Relaxed structures: Li2RhAl

A uniaxial stress strained Li2RhAl along [110]. Positive strain is tensile. The atoms and the rest of the lattice relaxed, so that the only stress is the imposed one.

Li2RhAl (F-43m), relaxed in vdW-DF (SIESTA):
{"group": "F-43m", "cell": {"a": 6.088}, "sites": [["Al", "4a", 0, 0, 0], ["Li", "4b", 0, 0, 0.5], ["Li", "4d", 0.25, 0.25, 0.75], ["Rh", "4c", 0.25, 0.25, 0.25]]}

Li2RhAl (F-43m), +1.2% uniaxial strain along [110], relaxed in r2SCAN (VASP):
{"group": "Imm2", "cell": {"a": 4.213, "b": 4.262, "c": 5.918}, "sites": [["Al", "2a", 0, 0, 0], ["Li", "2a", 0, 0, 0.4987], ["Li", "2b", 0, 0.5, 0.7508], ["Rh", "2b", 0, 0.5, 0.2505]]}

Li2RhAl (F-43m), +1.2% uniaxial strain along [110], relaxed in PBEsol (Quantum ESPRESSO):
{"group": "Imm2", "cell": {"a": 4.199, "b": 4.246, "c": 5.894}, "sites": [["Al", "2a", 0, 0, 0.9997], ["Li", "2a", 0, 0, 0.4997], ["Li", "2b", 0, 0.5, 0.7507], ["Rh", "2b", 0, 0.5, 0.2499]]}

Li2RhAl (F-43m), +2.4% uniaxial strain along [110], relaxed in r2SCAN (VASP):
{"group": "Imm2", "cell": {"a": 4.216, "b": 4.312, "c": 5.881}, "sites": [["Al", "2a", 0, 0, 0.9995], ["Li", "2a", 0, 0, 0.4987], ["Li", "2b", 0, 0.5, 0.7513], ["Rh", "2b", 0, 0.5, 0.2504]]}

Li2RhAl (F-43m), +2.4% uniaxial strain along [110], relaxed in PBEsol (Quantum ESPRESSO):
{"group": "Imm2", "cell": {"a": 4.204, "b": 4.296, "c": 5.856}, "sites": [["Al", "2a", 0, 0, 0.9995], ["Li", "2a", 0, 0, 0.4994], ["Li", "2b", 0, 0.5, 0.7513], ["Rh", "2b", 0, 0.5, 0.2498]]}

Li2RhAl (F-43m), +2.4% uniaxial strain along [110], relaxed in vdW-DF (SIESTA):
{"group": "Imm2", "cell": {"a": 4.32, "b": 4.409, "c": 5.995}, "sites": [["Al", "2a", 0, 0, 0.9995], ["Li", "2a", 0, 0, 0.4992], ["Li", "2b", 0, 0.5, 0.7512], ["Rh", "2b", 0, 0.5, 0.2501]]}

Li2RhAl (F-43m), +3.6% uniaxial strain along [110], relaxed in r2SCAN (VASP):
{"group": "Imm2", "cell": {"a": 4.219, "b": 4.363, "c": 5.846}, "sites": [["Al", "2a", 0, 0, 0.9991], ["Li", "2a", 0, 0, 0.4988], ["Li", "2b", 0, 0.5, 0.7515], ["Rh", "2b", 0, 0.5, 0.2506]]}

Li2RhAl (F-43m), +3.6% uniaxial strain along [110], relaxed in PBEsol (Quantum ESPRESSO):
{"group": "Imm2", "cell": {"a": 4.209, "b": 4.346, "c": 5.82}, "sites": [["Al", "2a", 0, 0, 0.9992], ["Li", "2a", 0, 0, 0.4991], ["Li", "2b", 0, 0.5, 0.7519], ["Rh", "2b", 0, 0.5, 0.2498]]}

Li2RhAl (F-43m), +3.6% uniaxial strain along [110], relaxed in vdW-DF (SIESTA):
{"group": "Imm2", "cell": {"a": 4.326, "b": 4.46, "c": 5.954}, "sites": [["Al", "2a", 0, 0, 0.0009], ["Li", "2a", 0, 0, 0.5009], ["Li", "2b", 0, 0.5, 0.2484], ["Rh", "2b", 0, 0.5, 0.7498]]}

Li2RhAl (F-43m), +3.6% uniaxial strain along [110], other dimensions held, relaxed in r2SCAN (VASP) (doubtful):
{"group": "Imm2", "cell": {"a": 4.211, "b": 4.363, "c": 5.956}, "sites": [["Al", "2a", 0, 0, 0.9988], ["Li", "2a", 0, 0, 0.4981], ["Li", "2b", 0, 0.5, 0.7526], ["Rh", "2b", 0, 0.5, 0.2505]]}

Li2RhAl (F-43m), +3.6% uniaxial strain along [110], other dimensions held, relaxed in PBEsol (Quantum ESPRESSO):
{"group": "Imm2", "cell": {"a": 4.195, "b": 4.346, "c": 5.933}, "sites": [["Al", "2a", 0, 0, 0.9989], ["Li", "2a", 0, 0, 0.4991], ["Li", "2b", 0, 0.5, 0.752], ["Rh", "2b", 0, 0.5, 0.2499]]}

Li2RhAl (F-43m), +3.6% uniaxial strain along [110], other dimensions held, relaxed in vdW-DF (SIESTA):
{"group": "Imm2", "cell": {"a": 4.305, "b": 4.46, "c": 6.089}, "sites": [["Al", "2a", 0, 0, 0.0012], ["Li", "2a", 0, 0, 0.5007], ["Li", "2b", 0, 0.5, 0.2482], ["Rh", "2b", 0, 0.5, 0.7498]]}
